Relaxed structures: NbAl5

Films of NbAl5 with (10-10) faces were cut to different thicknesses. Each has the bulk's composition, and bare surfaces. The in-plane lattice was held at the bulk's, and all atoms relaxed.

The (10-10) surface of NbAl5 (P6322), 4.3 Å film, relaxed in PBE:
12
Lattice="5.0071 0 0 0 9.0503 0 0 0 15.9135" pbc="T T F"
Al 3.481 4.586 6.538
Al 0 6.788 6.511
Al 1.526 8.989 6.538
Nb 0 2.263 6.686
Al 2.504 2.263 7.773
Al 4.074 0 7.957
Al 0.933 4.525 7.957
Al 2.504 6.788 8.141
Nb 0 6.788 9.227
Al 1.526 0.061 9.375
Al 0 2.263 9.402
Al 3.481 4.464 9.375

The (10-10) surface of NbAl5 (P6322), 8.7 Å film, relaxed in PBE:
24
Lattice="5.0071 0 0 0 9.0503 0 0 0 20.2498" pbc="T T F"
Al 3.451 4.589 6.645
Al 0 6.788 6.559
Al 1.557 8.986 6.645
Nb 0 2.263 6.683
Al 4.122 0.014 7.923
Al 2.504 2.263 7.899
Al 0.885 4.511 7.923
Al 2.504 6.788 8.047
Al 0 2.263 9.414
Nb 0 6.788 9.373
Al 1.583 0.032 9.471
Al 3.424 4.494 9.471
Al 0.921 4.557 10.779
Al 2.504 6.788 10.836
Al 4.087 9.019 10.779
Nb 2.504 2.263 10.877
Al 0 2.263 12.202
Al 3.389 4.54 12.327
Al 1.618 9.036 12.327
Al 0 6.788 12.35
Al 4.06 0.064 13.605
Al 0.947 4.461 13.605
Nb 2.504 6.788 13.567
Al 2.504 2.263 13.691

The (10-10) surface of NbAl5 (P6322), 13.0 Å film, relaxed in PBE:
36
Lattice="5.0071 0 0 0 9.0503 0 0 0 24.5861" pbc="T T F"
Al 0 6.788 6.576
Nb 0 2.263 6.675
Al 3.456 4.596 6.661
Al 1.551 8.98 6.661
Al 2.504 2.263 7.897
Al 4.122 0.025 7.968
Al 0.885 4.5 7.968
Al 2.504 6.788 8.071
Al 0 2.263 9.426
Nb 0 6.788 9.379
Al 1.606 0.016 9.488
Al 3.401 4.509 9.488
Nb 2.504 2.263 10.836
Al 0.861 4.542 10.859
Al 2.504 6.788 10.867
Al 4.147 9.033 10.859
Al 1.676 0 12.293
Al 0 2.263 12.292
Al 3.331 4.525 12.293
Al 0 6.788 12.294
Al 4.147 0.017 13.727
Al 2.504 2.263 13.719
Al 0.861 4.508 13.727
Nb 2.504 6.788 13.75
Al 3.401 4.541 15.098
Al 1.606 9.035 15.098
Nb 0 2.263 15.208
Al 0 6.788 15.16
Al 2.504 2.263 16.515
Al 0.885 4.55 16.618
Al 4.122 9.025 16.618
Al 2.504 6.788 16.689
Al 1.551 0.071 17.925
Al 3.456 4.455 17.925
Nb 0 6.788 17.911
Al 0 2.263 18.01
